Relaxed structures: In2AsSb

In In2AsSb, every As atom was replaced by N or P. Each began in the structure of In2AsSb, and the atoms and the lattice relaxed within its symmetry.

In2NSb (P3m1), unstable to distortion according to a learned potential, relaxed in r2SCAN (VASP):
{"group": "P3m1", "cell": {"a": 3.393, "c": 9.618}, "sites": [["In", "1a", 0, 0, 0.1503], ["In", "1b", "1/3", "2/3", 0.4635], ["N", "1a", 0, 0, 0.3757], ["Sb", "1b", "1/3", "2/3", 0.7615]]}

In2NSb (P3m1), unstable to distortion according to a learned potential, relaxed in PBEsol (VASP):
{"group": "P3m1", "cell": {"a": 3.376, "c": 9.138}, "sites": [["In", "1a", 0, 0, 0.135], ["In", "1b", "1/3", "2/3", 0.4646], ["N", "1a", 0, 0, 0.3723], ["Sb", "1b", "1/3", "2/3", 0.7791]]}

In2PSb (P3m1), held on the lattice of In2AsSb, relaxed in r2SCAN (VASP):
{"group": "P3m1", "cell": {"a": 4.469, "c": 7.362}, "sites": [["In", "1a", 0, 0, 0.022], ["In", "1b", "1/3", "2/3", 0.4808], ["P", "1a", 0, 0, 0.3754], ["Sb", "1b", "1/3", "2/3", 0.8728]]}

In2PSb (P3m1), held on the lattice of In2AsSb, relaxed in PBEsol (VASP):
{"group": "P3m1", "cell": {"a": 4.449, "c": 7.322}, "sites": [["In", "1a", 0, 0, 0.0226], ["In", "1b", "1/3", "2/3", 0.4798], ["P", "1a", 0, 0, 0.3762], ["Sb", "1b", "1/3", "2/3", 0.8724]]}
